Relaxed structures: TbIr3B2

In TbIr3B2, one B atom in 12 was replaced by C, S or Ga. All runs used one cell of 36 atoms, in which the atoms and the lattice relaxed.

TbIr3B2 (P6/mmm), spin-polarized, relaxed in PBEsol:
{"group": "P6/mmm", "cell": {"a": 5.418, "c": 3.107}, "sites": [["B", "2c", "1/3", "2/3", 0], ["Ir", "3g", 0, 0.5, 0.5], ["Tb", "1a", 0, 0, 0]]}

C substituting for B in TbIr3B2 (P6/mmm), 1 in 12, spin-polarized, relaxed in PBEsol:
{"group": "R32", "cell": {"a": 9.353, "c": 18.731}, "sites": [["B", "3a", 0, 0, 0], ["B", "6c", 0, 0, 0.1655], ["B", "6c", 0, 0, 0.3351], ["B", "9d", 0, 0.339, 0], ["B", "9e", 0, 0.3408, 0.5], ["C", "3b", 0, 0, 0.5], ["Ir", "18f", 0.0003, 0.1676, 0.9185], ["Ir", "18f", 0.0009, 0.1662, 0.2503], ["Ir", "18f", 0.0012, 0.1667, 0.4205], ["Tb", "9d", 0, 0.6637, 0], ["Tb", "9e", 0, 0.6602, 0.5]]}

S substituting for B in TbIr3B2 (P6/mmm), 1 in 12, spin-polarized, relaxed in PBEsol:
{"group": "R32", "cell": {"a": 9.368, "c": 19.033}, "sites": [["B", "3a", 0, 0, 0], ["B", "6c", 0, 0, 0.1711], ["B", "6c", 0, 0, 0.3273], ["B", "9d", 0, 0.3127, 0], ["B", "9e", 0, 0.3207, 0.5], ["Ir", "18f", 0.0001, 0.1698, 0.7509], ["Ir", "18f", 0.0024, 0.1664, 0.0894], ["Ir", "18f", 0.003, 0.1698, 0.5942], ["S", "3b", 0, 0, 0.5], ["Tb", "9d", 0, 0.6781, 0], ["Tb", "9e", 0, 0.6673, 0.5]]}

Ga substituting for B in TbIr3B2 (P6/mmm), 1 in 12, spin-polarized, relaxed in PBEsol:
{"group": "R32", "cell": {"a": 9.373, "c": 19.069}, "sites": [["B", "3a", 0, 0, 0], ["B", "6c", 0, 0, 0.1712], ["B", "6c", 0, 0, 0.3241], ["B", "9d", 0, 0.3057, 0], ["B", "9e", 0, 0.2983, 0.5], ["Ga", "3b", 0, 0, 0.5], ["Ir", "18f", 0.0012, 0.1712, 0.7532], ["Ir", "18f", 0.0013, 0.1708, 0.5996], ["Ir", "18f", 0.0038, 0.1674, 0.0905], ["Tb", "9d", 0, 0.6809, 0], ["Tb", "9e", 0, 0.6703, 0.5]]}
